Relaxed structures: BaCa6

In BaCa6, every Ba atom was replaced by Sr, La or Eu. Each began in the structure of BaCa6, and the atoms and the lattice relaxed within its symmetry.

BaCa6 (R-3), relaxed in r2SCAN:
{"group": "R-3", "cell": {"a": 16.867, "c": 3.888}, "sites": [["Ba", "3a", 0, 0, 0], ["Ca", "18f", 0.0506, 0.8069, 0.6489]]}

BaCa6 (R-3), relaxed in HSE06:
{"group": "R-3", "cell": {"a": 16.982, "c": 3.953}, "sites": [["Ba", "3a", 0, 0, 0], ["Ca", "18f", 0.0518, 0.2449, 0.6347]]}

BaCa6 (R-3), relaxed in HSEsol:
{"group": "R-3", "cell": {"a": 16.792, "c": 3.899}, "sites": [["Ba", "3a", 0, 0, 0], ["Ca", "18f", 0.0511, 0.244, 0.6403]]}

SrCa6 (R-3), unstable to distortion according to a learned potential, relaxed in r2SCAN:
{"group": "R-3", "cell": {"a": 16.774, "c": 3.88}, "sites": [["Ca", "18f", 0.0502, 0.2424, 0.6482], ["Sr", "3a", 0, 0, 0]]}

SrCa6 (R-3), unstable to distortion according to a learned potential, relaxed in HSE06:
{"group": "R-3", "cell": {"a": 16.858, "c": 3.934}, "sites": [["Ca", "18f", 0.0506, 0.2427, 0.6444], ["Sr", "3a", 0, 0, 0]]}

SrCa6 (R-3), unstable to distortion according to a learned potential, relaxed in HSEsol:
{"group": "R-3", "cell": {"a": 16.689, "c": 3.894}, "sites": [["Ca", "18f", 0.0505, 0.2425, 0.6455], ["Sr", "3a", 0, 0, 0]]}

LaCa6 (R-3), relaxed in r2SCAN:
{"group": "R-3", "cell": {"a": 16.51, "c": 3.742}, "sites": [["Ca", "18f", 0.0477, 0.811, 0.6583], ["La", "3a", 0, 0, 0]]}

LaCa6 (R-3), relaxed in HSE06:
{"group": "R-3", "cell": {"a": 16.695, "c": 3.763}, "sites": [["Ca", "18f", 0.0478, 0.2367, 0.6531], ["La", "3a", 0, 0, 0]]}

LaCa6 (R-3), relaxed in HSEsol:
{"group": "R-3", "cell": {"a": 16.513, "c": 3.718}, "sites": [["Ca", "18f", 0.0476, 0.2363, 0.6556], ["La", "3a", 0, 0, 0]]}

EuCa6 (R-3), spin-polarized, relaxed in r2SCAN:
{"group": "R-3", "cell": {"a": 16.614, "c": 3.801}, "sites": [["Ca", "18f", 0.0482, 0.8095, 0.6655], ["Eu", "3a", 0, 0, 0]]}

EuCa6 (R-3), spin-polarized, relaxed in HSE06:
{"group": "R-3", "cell": {"a": 16.766, "c": 3.887}, "sites": [["Ca", "18f", 0.0488, 0.2401, 0.6567], ["Eu", "3a", 0, 0, 0]]}

EuCa6 (R-3), spin-polarized, relaxed in HSEsol:
{"group": "R-3", "cell": {"a": 16.589, "c": 3.84}, "sites": [["Ca", "18f", 0.0484, 0.2395, 0.6599], ["Eu", "3a", 0, 0, 0]]}
